LiZn2GaCd (I-4m2)

LiZn2GaCd was modelled from CaZn2GaAl (I-4m2) by replacing Ca by Li, then replacing Al by Cd.

How was it computed?
Structure relaxed by r2SCAN in a DFT program. Relaxed separately: the hybrid HSE06, PBEsol and the machine-learned potential PET-MAD-S 1.6.

Computing times, on virtual CPUs of a shared Intel Xeon server
Method | k-points | One run
r2SCAN | 10×10×10 | 89 s on 1 CPU
PBEsol | 10×10×10 | 2.3 min on 1 CPU
r2SCAN+SOC | 10×10×10 | 3.2 min on 1 CPU
HISS | 8×8×8 | 83 s on 6 CPUs
HSE06 | 8×8×8 | 79 s on 6 CPUs
PET-MAD-S 1.6 | n/a | under 1 s on 1 CPU
One run is the wall time to compute the 5-atom cell from scratch, at fixed geometry with those k-points, plus any analysis of its bands, orbitals and charges, which differs between methods.

A machine-learned potential finds that this structure, once disturbed, distorts and gains at least 94 meV per atom. HSE06 tends to make a metal's bands too wide and its moments too large, so a GGA is often nearer to measurement. The density of states is a broadened average over interpolated bands, and can be 20% or more from the value at the Fermi level itself.

Where are the atoms?
The crystal is tetragonal (I-4m2). Its primitive cell in fractional coordinates:
a, b, c = 6.451, 6.451, 4.11 Å; α, β, γ = 71.43°, 71.43°, 37.15°
Cd 0.75 0.75 0.75
Li 0 0 0
Zn 0.3973 0.3973 0.6027
Zn 0.6027 0.6027 0.3973
Ga 0.25 0.25 0.25

What is known of its stability?
At 0 K, r2SCAN finds no imaginary vibration at the zone centre, though PBEsol finds it unstable against strain. In r2SCAN it is unstable against its elements.

What does the calculation predict?
Property | Method and value
Formation energy (eV/atom) | r2SCAN gives 0.024, HSE06 gives 0.038, PBEsol gives 0.032, PET-MAD-S 1.6 gives −0.006
Volume per atom (Å³) | r2SCAN gives 19.46, HSE06 gives 19.98, PBEsol gives 19.04, PET-MAD-S 1.6 gives 19.15
Density of states at E_F (states/eV per atom) | r2SCAN gives 0.40, HSE06 gives 0.42, PBEsol gives 0.42
Highest phonon at Γ (cm⁻¹) | r2SCAN gives 236, HSE06 gives 219, PBEsol gives 241, PET-MAD-S 1.6 gives 242

It has no band gap in r2SCAN. It has none in HISS or HSE06 either.